Relaxed structures: Mg

Films of Mg with (0001) faces were cut to different thicknesses. Each has the bulk's composition, and bare surfaces. The in-plane lattice was held at the bulk's, and all atoms relaxed.

The (0001) surface of Mg (P63/mmc), 7.7 Å film, relaxed in PBEsol (Quantum ESPRESSO):
3
Lattice="3.1788 0 0 -1.5894 2.7529 0 0 0 18.1376" pbc="T T F"
Mg 0 1.835 6.416
Mg 1.589 0.918 9.069
Mg 0 1.835 11.721

The (0001) surface of Mg (P63/mmc), 12.8 Å film, relaxed in PBEsol (Quantum ESPRESSO):
5
Lattice="3.1788 0 0 -1.5894 2.7529 0 0 0 23.2752" pbc="T T F"
Mg 0 1.835 6.418
Mg 1.589 0.918 9.035
Mg 0 1.835 11.638
Mg 1.589 0.918 14.24
Mg 0 1.835 16.857

The (0001) surface of Mg (P63/mmc), 15.4 Å film, relaxed in PBEsol (Quantum ESPRESSO):
6
Lattice="3.1788 0 0 -1.5894 2.7529 0 0 0 25.844" pbc="T T F"
Mg 0 1.835 6.412
Mg 1.589 0.918 9.028
Mg 0 1.835 11.633
Mg 1.589 0.918 14.211
Mg 0 1.835 16.816
Mg 1.589 0.918 19.432
